Relaxed structures: In3SeF7

In a sheet of In3SeF7, one F atom in 21 (site 1 of 3) was replaced by O, Cl or Br. All runs used one cell of 33 atoms, in which the atoms and the in-plane lattice relaxed.

A sheet of In3SeF7, relaxed in r2SCAN:
33
Lattice="0 11.8625 0 -10.2732 -5.9312 0 0 0 15.9247" pbc="T T F"
F -8.818 -5.091 6.537
F -6.849 -1.68 6.537
F -8.304 0.84 6.537
F -5.394 0.84 6.537
F -1.455 0.84 6.537
F -3.424 4.251 6.537
F -4.88 6.771 6.537
F -1.969 6.771 6.537
F 0 10.182 6.537
F -3.424 -1.977 6.584
F -6.849 3.954 6.584
F 0 3.954 6.584
In -8.516 -0.962 7.646
In -5.182 -0.962 7.646
In -1.667 -0.962 7.646
In -6.849 1.925 7.646
In 0 1.925 7.646
In -8.606 4.969 7.646
In -5.091 4.969 7.646
In -1.758 4.969 7.646
In -3.424 7.856 7.646
F -8.743 -2.86 8.482
F -4.954 -2.86 8.482
F -3.424 -0.21 8.482
F -8.379 3.071 8.482
F -5.319 3.071 8.482
F -1.53 3.071 8.482
F -6.849 5.721 8.482
F 0 5.721 8.482
F -1.894 9.002 8.482
Se -6.849 0 9.41
Se 0 0 9.41
Se -3.424 5.931 9.41

A sheet of In3SeF7, relaxed in PBEsol:
33
Lattice="0 11.8476 0 -10.2603 -5.9238 0 0 0 15.9247" pbc="T T F"
F -8.8 -5.08 6.526
F -6.84 -1.687 6.526
F -8.301 0.843 6.526
F -5.379 0.843 6.526
F -1.461 0.843 6.526
F -3.42 4.237 6.526
F -4.881 6.767 6.526
F -1.959 6.767 6.526
F 0 10.161 6.526
F -3.42 -1.975 6.579
F -6.84 3.949 6.579
F 0 3.949 6.579
In -8.504 -0.961 7.644
In -5.177 -0.961 7.644
In -1.664 -0.96 7.644
In -6.84 1.921 7.644
In 0 1.921 7.644
In -8.597 4.963 7.644
In -5.084 4.963 7.644
In -1.756 4.963 7.644
In -3.42 7.845 7.644
F -8.729 -2.859 8.499
F -4.952 -2.859 8.499
F -3.42 -0.206 8.499
F -8.372 3.065 8.499
F -5.309 3.065 8.499
F -1.532 3.065 8.499
F -6.84 5.718 8.499
F 0 5.718 8.499
F -1.889 8.989 8.499
Se -6.84 0 9.404
Se 0 0 9.404
Se -3.42 5.924 9.404

A sheet of In3SeF7, relaxed in HSE06:
33
Lattice="0 11.9147 0 -10.3185 -5.9574 0 0 0 15.9247" pbc="T T F"
F -8.864 -5.117 6.548
F -6.879 -1.68 6.548
F -8.334 0.84 6.548
F -5.424 0.84 6.548
F -1.455 0.84 6.548
F -3.439 4.277 6.548
F -4.894 6.797 6.548
F -1.985 6.797 6.548
F 0 10.235 6.548
F -3.439 -1.986 6.584
F -6.879 3.972 6.584
F 0 3.972 6.584
In -8.552 -0.966 7.647
In -5.206 -0.966 7.647
In -1.673 -0.966 7.647
In -6.879 1.932 7.647
In 0 1.932 7.647
In -8.645 4.991 7.647
In -5.113 4.991 7.647
In -1.766 4.991 7.647
In -3.439 7.89 7.647
F -8.797 -2.864 8.475
F -4.961 -2.864 8.475
F -3.439 -0.229 8.475
F -8.401 3.093 8.475
F -5.357 3.093 8.475
F -1.522 3.093 8.475
F -6.879 5.729 8.475
F 0 5.729 8.475
F -1.918 9.05 8.475
Se -6.879 0 9.396
Se 0 0 9.396
Se -3.439 5.957 9.396

A sheet of In3SeF7, relaxed in HISS:
33
Lattice="0 11.8668 0 -10.277 -5.9334 0 0 0 15.9247" pbc="T T F"
F -8.832 -5.099 6.558
F -3.426 -1.978 6.596
F -6.851 -1.668 6.558
F -8.296 0.834 6.558
F -5.407 0.834 6.558
F -1.445 0.834 6.558
F -6.851 3.956 6.596
F 0 3.956 6.596
F -3.426 4.265 6.558
F -4.87 6.768 6.558
F -1.981 6.768 6.558
F 0 10.199 6.558
In -8.517 -0.962 7.65
In -5.185 -0.962 7.65
In -1.666 -0.962 7.65
In -6.851 1.924 7.65
In 0 1.924 7.65
In -8.611 4.972 7.65
In -5.092 4.972 7.65
In -1.76 4.972 7.65
In -3.426 7.857 7.65
F -8.763 -2.852 8.463
F -4.939 -2.852 8.463
F -3.426 -0.23 8.463
F -8.365 3.082 8.463
F -5.338 3.082 8.463
F -1.514 3.082 8.463
F -6.851 5.703 8.463
F 0 5.703 8.463
F -1.912 9.015 8.463
Se -6.851 0 9.382
Se 0 0 9.382
Se -3.426 5.933 9.382

O substituting for F (site 1 of 3) in a sheet of In3SeF7, 1 in 21, spin-polarized, relaxed in r2SCAN:
33
Lattice="0 11.7465 0 -10.1728 -5.8732 0 0 0 15.9247" pbc="T T F"
O 0 3.915 6.407
F -6.73 -1.671 6.48
F -1.473 0.79 6.48
F -8.203 0.881 6.48
F -3.443 4.202 6.48
F -8.699 6.663 6.48
F -1.97 6.754 6.48
F -3.391 -1.958 6.655
F -5.325 0.841 6.658
F -6.782 3.915 6.655
F -4.847 6.714 6.658
F 0 10.065 6.658
In -8.558 -1.025 7.368
In 0 2.051 7.368
In -1.615 4.848 7.368
In -5.165 -0.996 7.711
In -1.671 -0.902 7.711
In -6.836 1.898 7.711
In -5.008 4.877 7.711
In -8.502 4.971 7.711
In -3.337 7.772 7.711
F -8.597 -2.867 8.434
F -1.576 3.006 8.434
F 0 5.735 8.434
F -3.437 -0.217 8.588
F -5.298 3.005 8.588
F -8.313 3.085 8.588
F -6.735 5.656 8.588
F -4.875 8.878 8.588
F -1.86 8.959 8.588
Se -6.956 -0.1 9.4
Se 0 0.201 9.4
Se -3.217 5.773 9.4

O substituting for F (site 1 of 3) in a sheet of In3SeF7, 1 in 21, spin-polarized, relaxed in PBEsol:
33
Lattice="0 11.7256 0 -10.1547 -5.8628 0 0 0 15.9247" pbc="T T F"
O 0 3.909 6.412
F -6.719 -1.678 6.468
F -1.479 0.795 6.468
F -8.198 0.883 6.468
F -3.436 4.184 6.468
F -8.676 6.658 6.468
F -1.957 6.746 6.468
F -3.385 -1.954 6.644
F -5.307 0.845 6.643
F -6.77 3.909 6.644
F -4.848 6.707 6.643
F 0 10.036 6.643
In -8.541 -1.023 7.381
In 0 2.045 7.381
In -1.614 4.84 7.381
In -5.157 -0.994 7.705
In -1.667 -0.9 7.705
In -6.824 1.893 7.705
In -4.997 4.869 7.705
In -8.488 4.963 7.705
In -3.331 7.756 7.705
F -8.577 -2.865 8.464
F -1.578 2.997 8.464
F 0 5.731 8.464
F -3.432 -0.213 8.601
F -5.285 2.998 8.601
F -8.301 3.079 8.601
F -6.723 5.65 8.601
F -4.869 8.86 8.601
F -1.854 8.941 8.601
Se -6.95 -0.104 9.386
Se 0 0.208 9.386
Se -3.204 5.759 9.386

Cl substituting for F (site 1 of 3) in a sheet of In3SeF7, 1 in 21, relaxed in r2SCAN:
33
Lattice="0 11.9338 0 -10.335 -5.9669 0 0 0 15.9247" pbc="T T F"
Cl 0 3.978 5.863
F -6.777 -1.642 6.522
F -1.478 0.723 6.522
F -8.256 0.918 6.522
F -3.558 4.325 6.522
F -8.857 6.69 6.522
F -2.079 6.885 6.522
F -3.445 -1.989 6.67
F -5.351 0.888 6.658
F -6.89 3.978 6.67
F -4.984 6.855 6.658
F 0 10.157 6.658
In -8.513 -0.937 7.537
In 0 1.874 7.537
In -1.822 5.03 7.537
In -5.179 -0.943 7.726
In -6.851 1.954 7.726
In -8.663 4.956 7.726
In -5.156 5.024 7.726
In -3.484 7.92 7.726
In -1.672 10.923 7.726
F -8.841 -2.852 8.314
F -1.494 3.115 8.314
F 0 5.703 8.314
F -4.98 -2.844 8.581
F -3.418 -0.232 8.581
F -8.398 3.076 8.581
F -5.355 3.123 8.581
F -6.917 5.735 8.581
F -1.937 9.043 8.581
Se -6.943 -0.03 9.422
Se 0 0.061 9.422
Se -3.392 5.937 9.422

Cl substituting for F (site 1 of 3) in a sheet of In3SeF7, 1 in 21, relaxed in PBEsol:
33
Lattice="0 11.916 0 -10.3196 -5.958 0 0 0 15.9247" pbc="T T F"
Cl 0 3.972 5.889
F -6.77 -1.649 6.51
F -1.483 0.73 6.51
F -8.253 0.919 6.51
F -3.549 4.309 6.51
F -8.837 6.688 6.51
F -2.066 6.877 6.51
F -5.338 0.89 6.643
F -4.982 6.848 6.643
F 0 10.136 6.643
F -3.44 -1.986 6.66
F -6.88 3.972 6.66
In -8.502 -0.937 7.54
In 0 1.873 7.54
In -1.818 5.021 7.54
In -5.173 -0.942 7.721
In -6.842 1.949 7.721
In -8.651 4.951 7.721
In -5.146 5.016 7.721
In -3.477 7.907 7.721
In -1.669 10.909 7.721
F -8.819 -2.852 8.341
F -1.5 3.106 8.341
F 0 5.704 8.341
F -4.976 -2.843 8.593
F -3.414 -0.227 8.593
F -8.39 3.07 8.593
F -5.343 3.115 8.593
F -6.906 5.731 8.593
F -1.929 9.028 8.593
Se -6.931 -0.03 9.414
Se 0 0.06 9.414
Se -3.388 5.928 9.414

Cl substituting for F (site 1 of 3) in a sheet of In3SeF7, 1 in 21, relaxed in HSE06:
33
Lattice="0 11.9855 0 -10.3797 -5.9927 0 0 0 15.9247" pbc="T T F"
Cl 0 3.995 5.866
F -6.806 -1.64 6.531
F -1.477 0.721 6.531
F -8.283 0.919 6.531
F -3.574 4.353 6.531
F -8.902 6.714 6.531
F -2.097 6.912 6.531
F -3.46 -1.998 6.673
F -5.38 0.889 6.672
F -6.92 3.995 6.673
F -4.999 6.882 6.672
F 0 10.208 6.672
In -8.549 -0.941 7.534
In 0 1.881 7.534
In -1.831 5.052 7.534
In -5.202 -0.947 7.73
In -6.881 1.961 7.73
In -8.701 4.978 7.73
In -5.178 5.046 7.73
In -3.499 7.954 7.73
In -1.679 10.971 7.73
F -8.891 -2.857 8.3
F -1.489 3.136 8.3
F 0 5.714 8.3
F -4.987 -2.849 8.576
F -3.433 -0.249 8.576
F -8.421 3.098 8.576
F -5.392 3.144 8.576
F -6.946 5.744 8.576
F -1.959 9.091 8.576
Se -6.974 -0.032 9.408
Se 0 0.063 9.408
Se -3.405 5.961 9.408

Cl substituting for F (site 1 of 3) in a sheet of In3SeF7, 1 in 21, relaxed in HISS:
33
Lattice="0 11.9359 0 -10.3368 -5.9679 0 0 0 15.9247" pbc="T T F"
Cl 0 3.979 5.879
F -6.779 -1.629 6.541
F -1.467 0.717 6.541
F -8.246 0.912 6.541
F -3.558 4.338 6.541
F -8.869 6.685 6.541
F -2.091 6.88 6.541
F -3.446 -1.989 6.684
F -5.363 0.882 6.68
F -6.891 3.979 6.684
F -4.973 6.85 6.68
F 0 10.172 6.68
In -8.513 -0.936 7.538
In 0 1.873 7.538
In -1.824 5.032 7.538
In -5.182 -0.943 7.732
In -6.853 1.952 7.732
In -8.665 4.959 7.732
In -5.155 5.025 7.732
In -3.484 7.92 7.732
In -1.671 10.927 7.732
F -8.858 -2.843 8.29
F -1.479 3.125 8.29
F 0 5.687 8.29
F -4.965 -2.836 8.563
F -3.42 -0.25 8.563
F -8.384 3.087 8.563
F -5.372 3.132 8.563
F -6.917 5.718 8.563
F -1.952 9.055 8.563
Se -6.945 -0.031 9.394
Se 0 0.062 9.394
Se -3.392 5.937 9.394

Br substituting for F (site 1 of 3) in a sheet of In3SeF7, 1 in 21, relaxed in r2SCAN:
33
Lattice="0 11.9503 0 -10.3493 -5.9752 0 0 0 15.9247" pbc="T T F"
Br 0 3.983 5.646
F -6.752 -1.63 6.516
F -1.485 0.687 6.516
F -8.237 0.943 6.516
F -3.597 4.345 6.516
F -8.864 6.662 6.516
F -2.112 6.918 6.516
F -3.45 -1.992 6.698
F -5.337 0.902 6.697
F -6.9 3.983 6.698
F -5.012 6.877 6.697
F 0 10.146 6.697
In -8.51 -0.93 7.5
In 0 1.86 7.5
In -1.839 5.045 7.5
In -5.177 -0.938 7.753
In -6.851 1.961 7.753
In -8.676 4.953 7.753
In -5.172 5.037 7.753
In -3.498 7.936 7.753
In -1.673 10.928 7.753
F -8.86 -2.851 8.259
F -1.489 3.124 8.259
F 0 5.703 8.259
F -4.985 -2.84 8.613
F -3.416 -0.238 8.613
F -8.402 3.077 8.613
F -5.364 3.136 8.613
F -6.933 5.737 8.613
F -1.948 9.053 8.613
Se -6.973 -0.042 9.423
Se 0 0.084 9.423
Se -3.377 5.933 9.423

Br substituting for F (site 1 of 3) in a sheet of In3SeF7, 1 in 21, relaxed in PBEsol:
33
Lattice="0 11.9323 0 -10.3337 -5.9662 0 0 0 15.9247" pbc="T T F"
Br 0 3.977 5.675
F -6.743 -1.636 6.502
F -1.49 0.691 6.502
F -8.233 0.945 6.502
F -3.591 4.33 6.502
F -8.844 6.658 6.502
F -2.101 6.911 6.502
F -3.445 -1.989 6.689
F -5.322 0.905 6.684
F -6.889 3.977 6.689
F -5.011 6.871 6.684
F 0 10.123 6.684
In -8.499 -0.93 7.501
In 0 1.859 7.501
In -1.834 5.037 7.501
In -5.172 -0.937 7.749
In -6.842 1.956 7.749
In -8.664 4.947 7.749
In -5.162 5.029 7.749
In -3.492 7.922 7.749
In -1.67 10.913 7.749
F -8.837 -2.853 8.283
F -1.496 3.114 8.283
F 0 5.705 8.283
F -4.982 -2.839 8.626
F -3.412 -0.233 8.626
F -8.394 3.071 8.626
F -5.352 3.128 8.626
F -6.922 5.733 8.626
F -1.94 9.037 8.626
Se -6.963 -0.043 9.416
Se 0 0.085 9.416
Se -3.371 5.924 9.416

Br substituting for F (site 1 of 3) in a sheet of In3SeF7, 1 in 21, relaxed in HSE06:
33
Lattice="0 12.002 0 -10.3941 -6.001 0 0 0 15.9247" pbc="T T F"
Br 0 4.001 5.652
F -6.781 -1.628 6.525
F -1.484 0.686 6.525
F -8.265 0.943 6.525
F -3.613 4.373 6.525
F -8.91 6.687 6.525
F -2.129 6.944 6.525
F -3.465 -2 6.7
F -5.367 0.902 6.71
F -6.929 4.001 6.7
F -5.027 6.903 6.71
F 0 10.198 6.71
In -8.547 -0.934 7.499
In 0 1.868 7.499
In -1.847 5.067 7.499
In -5.201 -0.942 7.755
In -6.881 1.968 7.755
In -8.714 4.975 7.755
In -5.193 5.059 7.755
In -3.513 7.969 7.755
In -1.68 10.976 7.755
F -8.91 -2.857 8.246
F -1.484 3.144 8.246
F 0 5.714 8.246
F -4.993 -2.845 8.607
F -3.432 -0.255 8.607
F -8.425 3.1 8.607
F -5.401 3.156 8.607
F -6.962 5.746 8.607
F -1.969 9.101 8.607
Se -7.003 -0.043 9.409
Se 0 0.085 9.409
Se -3.391 5.958 9.409

Br substituting for F (site 1 of 3) in a sheet of In3SeF7, 1 in 21, relaxed in HISS:
33
Lattice="0 11.9522 0 -10.3509 -5.9761 0 0 0 15.9247" pbc="T T F"
Br 0 3.984 5.665
F -6.754 -1.618 6.536
F -1.474 0.682 6.536
F -8.229 0.936 6.536
F -3.597 4.358 6.536
F -8.876 6.658 6.536
F -2.122 6.912 6.536
F -3.45 -1.992 6.711
F -5.35 0.895 6.718
F -6.901 3.984 6.711
F -5.001 6.871 6.718
F 0 10.162 6.718
In -8.511 -0.93 7.503
In 0 1.859 7.503
In -1.84 5.047 7.503
In -5.18 -0.938 7.757
In -6.853 1.959 7.757
In -8.678 4.956 7.757
In -5.17 5.038 7.757
In -3.498 7.935 7.757
In -1.673 10.932 7.757
F -8.877 -2.843 8.237
F -1.474 3.133 8.237
F 0 5.686 8.237
F -4.97 -2.832 8.595
F -3.418 -0.256 8.595
F -8.388 3.088 8.595
F -5.381 3.144 8.595
F -6.933 5.72 8.595
F -1.963 9.064 8.595
Se -6.973 -0.042 9.395
Se 0 0.084 9.395
Se -3.378 5.934 9.395
